Relaxed structures: WMoS2Te2

One point defect at a time was put into strained WMoS2Te2: Mo-on-Te antisite; W vacancy. The perfect cell has 24 atoms. Its lattice was held, and the atoms relaxed.

A neutral Mo-on-Te antisite in WMoS2Te2 (P-6m2), under -1.6% of biaxial strain in the (0001) plane (on the ordered crystal's own axes), 24-atom cell, spin-polarized, relaxed in rVV10:
{"group": "P3m1", "cell": {"a": 6.688, "c": 13.443}, "sites": [["Mo", "1a", 0, 0, 0.501], ["Mo", "1a", 0, 0, 0.8559], ["Mo", "3d", 0.001, 0.5005, 0.5029], ["S", "1b", "1/3", "2/3", 0.3885], ["S", "1b", "1/3", "2/3", 0.6165], ["S", "3d", 0.3301, 0.165, 0.6162], ["S", "3d", 0.3348, 0.1674, 0.3885], ["Te", "1a", 0, 0, 0.155], ["Te", "3d", 0.0029, 0.5014, 0.8517], ["Te", "3d", 0.5009, 0.0019, 0.1403], ["W", "1b", "1/3", "2/3", 0.9979], ["W", "3d", 0.3015, 0.1508, 0.9955]]}

A neutral W vacancy in WMoS2Te2 (P-6m2), under -1.6% of biaxial strain in the (0001) plane (on the ordered crystal's own axes), 24-atom cell, relaxed in rVV10:
{"group": "P-6m2", "cell": {"a": 6.688, "c": 13.443}, "sites": [["Mo", "1b", 0, 0, 0.5], ["Mo", "3k", 0.0004, 0.5002, 0.5], ["S", "2h", "1/3", "2/3", 0.3854], ["S", "6n", 0.3346, 0.1673, 0.3858], ["Te", "2g", 0, 0, 0.166], ["Te", "6n", 0.0023, 0.5012, 0.1345], ["W", "3j", 0.2811, 0.1406, 0]]}
